Hf2Ta2CN3 (Cmmm)

This crystal was derived from Hf2Zr2CN3 (Cmmm; itself made from HfN by substitution) by replacing Zr by Ta.

The geometry is from r2SCAN (our DFT code, 500 eV cutoff) under symmetry constraints. Values from PBEsol (our DFT code), the machine-learned potential MACE-MPA-0 and GAM (VASP) follow a separate relaxation.

Computing times, on virtual CPUs of a shared Intel Xeon server
Method | k-points | One run
r2SCAN (our DFT code) | 7×7×11 | 1.8 min on 1 CPU
r2SCAN (GPAW) | 7×7×11 | not given
PBEsol (our DFT code) | 7×7×11 | 50 s on 1 CPU
GAM (VASP) | 7×7×11 | not given
r2SCAN+SOC (our DFT code) | 7×7×11 | 2.1 min on 2 CPUs
HSE06 (our DFT code) | 6×6×9 | 91 s on 4 CPUs
MACE-MPA-0 | n/a | under 1 s on 1 CPU
One run is the wall time to compute the 8-atom cell from scratch, at fixed geometry with those k-points, plus any analysis of its bands, orbitals and charges, which differs between methods.

The formation energy's elemental references include diamond-cubic C. GAM is a nonseparable gradient functional of the Minnesota family, made for molecules, including those with transition metals. The density of states is a broadened average over interpolated bands, and can be 20% or more from the value at the Fermi level itself.

data_Hf2Ta2CN3
_symmetry_space_group_name_H-M 'Cmmm'
_symmetry_Int_Tables_number 65
_cell_length_a 6.353
_cell_length_b 8.993
_cell_length_c 3.169
_cell_angle_alpha 90
_cell_angle_beta 90
_cell_angle_gamma 90
loop_
_atom_site_label
_atom_site_fract_x
_atom_site_fract_y
_atom_site_fract_z
C1 0 0 0.5
N1 0.25 0.25 0
N2 0 0.5 0.5
Ta1 0 0.2349 0.5
Hf1 0.2484 0 0

Formation energy (eV/atom): r2SCAN gives −1.329, PBEsol gives −1.321, MACE-MPA-0 gives −1.259, GAM gives −0.509
Volume per atom (Å³): r2SCAN gives 11.32, PBEsol gives 11.10, MACE-MPA-0 gives 11.45, GAM gives 11.37
Bulk modulus (GPa): PBEsol gives 300, MACE-MPA-0 gives 307
Density of states at E_F (states/eV per atom): r2SCAN gives 0.29, PBEsol gives 0.33, GAM gives 0.30
Shear modulus (GPa): PBEsol gives 170, MACE-MPA-0 gives 134
Debye temperature from elasticity (K): PBEsol gives 510, MACE-MPA-0 gives 457

It has no band gap in r2SCAN, and the states at the Fermi level are mainly Ta d and Hf d. It has none in HSE06 either.

At 0 K, PBEsol finds an imaginary vibration in a supercell of 128 atoms, which may only come from too few k-points.